Relaxed structures: Ta3NbO10

A uniaxial stress strained Ta3NbO10 along [001]. Positive strain is tensile. Indices refer to the conventional cell of the ordered crystal (Pmm2). The atoms and the rest of the lattice relaxed, so that the only stress is the imposed one.

Ta3NbO10 (Pmm2), +1.5% uniaxial strain along [001], relaxed in r2SCAN (VASP):
{"group": "Pmm2", "cell": {"a": 3.823, "b": 7.283, "c": 6.295}, "sites": [["Nb", "1b", 0, 0.5, 0.5256], ["O", "1a", 0, 0, 0.1189], ["O", "1b", 0, 0.5, 0.8662], ["O", "1c", 0.5, 0, 0.4312], ["O", "1d", 0.5, 0.5, 0.5664], ["O", "2g", 0, 0.1737, 0.7031], ["O", "2g", 0, 0.3, 0.3295], ["O", "2h", 0.5, 0.2705, 0.0244], ["Ta", "1a", 0, 0, 0.4626], ["Ta", "2g", 0, 0.2509, 0.9946]]}

Ta3NbO10 (Pmm2), +1.5% uniaxial strain along [001], relaxed in PBE (VASP):
{"group": "Pmm2", "cell": {"a": 3.849, "b": 7.362, "c": 6.328}, "sites": [["Nb", "1b", 0, 0.5, 0.524], ["O", "1a", 0, 0, 0.1189], ["O", "1b", 0, 0.5, 0.8651], ["O", "1c", 0.5, 0, 0.4333], ["O", "1d", 0.5, 0.5, 0.5628], ["O", "2g", 0, 0.1715, 0.7048], ["O", "2g", 0, 0.2999, 0.3307], ["O", "2h", 0.5, 0.2702, 0.024], ["Ta", "1a", 0, 0, 0.4628], ["Ta", "2g", 0, 0.2508, 0.9941]]}

Ta3NbO10 (Pmm2), +3% uniaxial strain along [001], relaxed in r2SCAN (VASP):
{"group": "Pmm2", "cell": {"a": 3.814, "b": 7.235, "c": 6.388}, "sites": [["Nb", "1b", 0, 0.5, 0.5238], ["O", "1a", 0, 0, 0.1196], ["O", "1b", 0, 0.5, 0.8657], ["O", "1c", 0.5, 0, 0.4306], ["O", "1d", 0.5, 0.5, 0.5688], ["O", "2g", 0, 0.173, 0.704], ["O", "2g", 0, 0.2982, 0.3316], ["O", "2h", 0.5, 0.2706, 0.0261], ["Ta", "1a", 0, 0, 0.461], ["Ta", "2g", 0, 0.2499, 0.9907]]}

Ta3NbO10 (Pmm2), +3% uniaxial strain along [001], relaxed in PBE (VASP):
{"group": "Pmm2", "cell": {"a": 3.84, "b": 7.312, "c": 6.421}, "sites": [["Nb", "1b", 0, 0.5, 0.5223], ["O", "1a", 0, 0, 0.12], ["O", "1b", 0, 0.5, 0.8652], ["O", "1c", 0.5, 0, 0.433], ["O", "1d", 0.5, 0.5, 0.5654], ["O", "2g", 0, 0.1708, 0.7056], ["O", "2g", 0, 0.2981, 0.3328], ["O", "2h", 0.5, 0.27, 0.0254], ["Ta", "1a", 0, 0, 0.4609], ["Ta", "2g", 0, 0.2497, 0.9899]]}

Ta3NbO10 (Pmm2), +4.5% uniaxial strain along [001], relaxed in r2SCAN (VASP):
{"group": "Pmm2", "cell": {"a": 3.804, "b": 7.194, "c": 6.481}, "sites": [["Nb", "1b", 0, 0.5, 0.5223], ["O", "1a", 0, 0, 0.1211], ["O", "1b", 0, 0.5, 0.8673], ["O", "1c", 0.5, 0, 0.4306], ["O", "1d", 0.5, 0.5, 0.5719], ["O", "2g", 0, 0.1723, 0.7043], ["O", "2g", 0, 0.2965, 0.3348], ["O", "2h", 0.5, 0.2691, 0.0266], ["Ta", "1a", 0, 0, 0.4582], ["Ta", "2g", 0, 0.2482, 0.9855]]}

Ta3NbO10 (Pmm2), +4.5% uniaxial strain along [001], relaxed in PBE (VASP):
{"group": "Pmm2", "cell": {"a": 3.831, "b": 7.269, "c": 6.515}, "sites": [["Nb", "1b", 0, 0.5, 0.5209], ["O", "1a", 0, 0, 0.122], ["O", "1b", 0, 0.5, 0.8678], ["O", "1c", 0.5, 0, 0.4333], ["O", "1d", 0.5, 0.5, 0.5689], ["O", "2g", 0, 0.1703, 0.7055], ["O", "2g", 0, 0.2964, 0.3362], ["O", "2h", 0.5, 0.2678, 0.0255], ["Ta", "1a", 0, 0, 0.4578], ["Ta", "2g", 0, 0.2479, 0.9845]]}

Ta3NbO10 (Pmm2), +4.5% uniaxial strain along [001], other dimensions held, relaxed in r2SCAN (VASP):
{"group": "Pmm2", "cell": {"a": 3.832, "b": 7.34, "c": 6.481}, "sites": [["Nb", "1b", 0, 0.5, 0.5089], ["O", "1a", 0, 0, 0.1498], ["O", "1b", 0, 0.5, 0.9309], ["O", "1c", 0.5, 0, 0.4486], ["O", "1d", 0.5, 0.5, 0.5743], ["O", "2g", 0, 0.1887, 0.6915], ["O", "2g", 0, 0.3172, 0.31], ["O", "2h", 0.5, 0.2235, 0.9902], ["Ta", "1a", 0, 0, 0.4835], ["Ta", "2g", 0, 0.2427, 0.9973]]}

Ta3NbO10 (Pmm2), +4.5% uniaxial strain along [001], other dimensions held, relaxed in PBE (VASP):
{"group": "Pmm2", "cell": {"a": 3.857, "b": 7.421, "c": 6.515}, "sites": [["Nb", "1b", 0, 0.5, 0.504], ["O", "1a", 0, 0, 0.1497], ["O", "1b", 0, 0.5, 0.9362], ["O", "1c", 0.5, 0, 0.451], ["O", "1d", 0.5, 0.5, 0.57], ["O", "2g", 0, 0.187, 0.6924], ["O", "2g", 0, 0.3173, 0.3097], ["O", "2h", 0.5, 0.2252, 0.991], ["Ta", "1a", 0, 0, 0.4844], ["Ta", "2g", 0, 0.2427, 0.9962]]}
